Computed properties of Zn2PbGeP4 (I-4)

Zn2PbGeP4 was derived from ZnGeP2 (I-42d) by replacing 50% of the Ge by Pb in an ordered pattern.

How was it computed?
The geometry is from r2SCAN (our DFT code, 500 eV cutoff) under symmetry constraints. Values from the hybrid HSE06 (VASP) follow a separate relaxation.

Computing times, on virtual CPUs of a shared Intel Xeon server
Method | k-points | One run
r2SCAN (our DFT code) | 7×7×7 | 3.3 min on 1 CPU
GLLB-SC (GPAW) | 7×7×7 | not given
PBE0 (our DFT code) | 3×3×3 | 2.2 min on 1 CPU
HSE06 (VASP) | 3×3×3 | not given
One run is the wall time to compute the 8-atom cell from scratch, at fixed geometry with those k-points, plus any analysis of its bands, orbitals and charges, which differs between methods. Semilocal runs correct the energies, forces and stresses of PBE0 (our DFT code) and HSE06 (VASP) for a coarse k-mesh, and a single run's time leaves them out.

Spin-orbit coupling is left out of the properties listed below, though the crystal holds Pb. The formation energy's elemental references include orthorhombic P. The HSE06 k-mesh is coarse, which can put its gap about 0.1 eV off.

What does the calculation predict?
Band gap (eV): r2SCAN gives 0.64, HSE06 gives 1.23
Formation energy (eV/atom): r2SCAN gives −0.176, HSE06 gives −0.144
Volume per atom (Å³): r2SCAN gives 21.82, HSE06 gives 21.94

In r2SCAN the gap is indirect; the valence edge is mainly P p; the conduction edge is mainly P p and Pb s. PBE0 typically makes a semiconductor's gap 0.5 eV too wide. The hybrid PBE0 in our DFT code disagrees on the band gap, giving 1.89 eV.

What is known of its stability?
At 0 K, r2SCAN finds no imaginary vibration at the zone centre. Its r2SCAN energy of mixing from ZnGeP2 and ZnPbP2 in the I-42d structure is +13 meV/atom.

Where are the atoms?
The crystal is tetragonal (I-4). Its primitive cell in JSON:
{"lattice_angstrom": [[-2.7935, 2.7935, 5.5926], [2.7935, -2.7935, 5.5926], [2.7935, 2.7935, -5.5926]], "species": ["P", "P", "P", "P", "Zn", "Zn", "Pb", "Ge"], "fractional": [[0.6486, 0.6112, 0.4929], [0.3888, 0.8817, 0.0374], [0.1183, 0.1557, 0.5071], [0.8443, 0.3514, 0.9626], [0.75, 0.25, 0.5], [0.0, 0.0, 0.0], [0.25, 0.75, 0.5], [0.5, 0.5, 0.0]]}